Relaxed structures: AlAs

In AlAs, a fraction x of the Al atoms was replaced by Ga. Every composition used one cell of 8 atoms with 4 of these sites, and the atoms and the lattice relaxed.

Al3GaAs4 (Pm-3m), relaxed in PBE (GPAW):
{"group": "Pm-3m", "cell": {"a": 5.331}, "sites": [["Al", "3d", 0, 0, 0.5], ["As", "1a", 0, 0, 0], ["As", "3c", 0, 0.5, 0.5], ["Ga", "1b", 0.5, 0.5, 0.5]]}

AlGaAs2 (P4/mmm), relaxed in PBE (GPAW):
{"group": "P4/mmm", "cell": {"a": 3.781, "c": 5.364}, "sites": [["Al", "1c", 0.5, 0.5, 0], ["As", "1a", 0, 0, 0], ["As", "1d", 0.5, 0.5, 0.5], ["Ga", "1b", 0, 0, 0.5]]}

AlGa3As4 (Pm-3m), relaxed in PBE (GPAW):
{"group": "Pm-3m", "cell": {"a": 5.376}, "sites": [["Al", "1a", 0, 0, 0], ["As", "1b", 0.5, 0.5, 0.5], ["As", "3d", 0, 0, 0.5], ["Ga", "3c", 0, 0.5, 0.5]]}
